Computed properties of Hf2Zr3Ga (P4/mmm)

Hf2Zr3Ga was built from Hf2Zr3Zn (P4/mmm) by replacing Zn by Ga.

How was it computed?
We optimised the atoms and lattice with plane-wave r2SCAN in our DFT code, keeping the symmetry. For comparison we relaxed it with PBEsol (our DFT code).

Computing times, on virtual CPUs of a shared AMD EPYC server
Method | k-points | One run
r2SCAN (our DFT code) | 12×12×3 | 66 s on 1 CPU
PBEsol (our DFT code) | 12×12×3 | 37 s on 1 CPU
rSCAN (VASP) | 12×12×3 | not given
HSE06 (our DFT code) | 10×10×3 | 56 s on 6 CPUs
HSE12s+SOC (our DFT code) | 10×10×3 | 2 min on 16 CPUs
One run is the wall time to compute the 6-atom cell from scratch, at fixed geometry with those k-points, plus any analysis of its bands, orbitals and charges, which differs between methods.

The plasma energy is the unscreened one, from the bands' slopes on the Fermi surface, which was sampled on a fine grid of its own, and not on the k-mesh. It is not the plasmon's energy, which is shifted by transitions between bands. Among metals that have been measured, Drude fits to optical data mostly come within 10% of such values for simple and noble metals. They are up to about 40% lower for transition metals and their compounds, and lower still for strongly correlated ones. The mean over directions is a root mean square. Spin-orbit coupling can matter with Hf: in tests on metals with 5d elements, it lowered the plasma energy by 5% typically and 17% at most. The resistivity is only the part that phonons cause in a perfect, ordered crystal, by the Boltzmann equation with harmonic phonons and no thermal expansion. In tests, half of 74 compounds measured 1.1 to 2 times r2SCAN's value, or 1.2 to 2.1 times PBEsol's, in part from their defects. A quarter measured more, carbides often several times as much, and a few about a third less than was computed. Spin-orbit coupling is left out, and can matter with Hf: in tests with Ta, W, Re, Ir and Pt, leaving it out put the resistivity 4 to 36% low. With a mean free path under about 3 nm a real metal's resistivity begins to saturate. That is left out, and may be why PBEsol puts titanium's and vanadium's about 25% high. Vanadium's is 60% high in r2SCAN, which makes its coupling too strong. The mean over directions is the inverse of the mean conductivity, and is near a polycrystal's value.

Where are the atoms?
{"space_group": "P4/mmm (No. 123)", "abc_angstrom": [3.199, 3.199, 12.698], "angles": [90, 90, 90], "sites": [["Ga", "1b", 0, 0, 0.5], ["Zr", "1c", 0.5, 0.5, 0], ["Zr", "2h", 0.5, 0.5, 0.3522], ["Hf", "2g", 0, 0, 0.1784]]}

What does the calculation predict?
Property | r2SCAN | PBEsol
Formation energy (eV/atom) | −0.156 | −0.162
Volume per atom (Å³) | 21.65 | 20.77
Resistivity from phonons at 300 K (mean over directions), in μΩ cm | 68.2 | 50.2
Drude plasma energy (mean over directions), in eV | 4.30 | 4.45

It has no band gap in r2SCAN, and the states at the Fermi level are mainly Zr d and Hf d. It has none in HSE06 or HSE12s+SOC either.

What is known of its stability?
At 0 K, r2SCAN finds no imaginary vibration in a supercell of 192 atoms.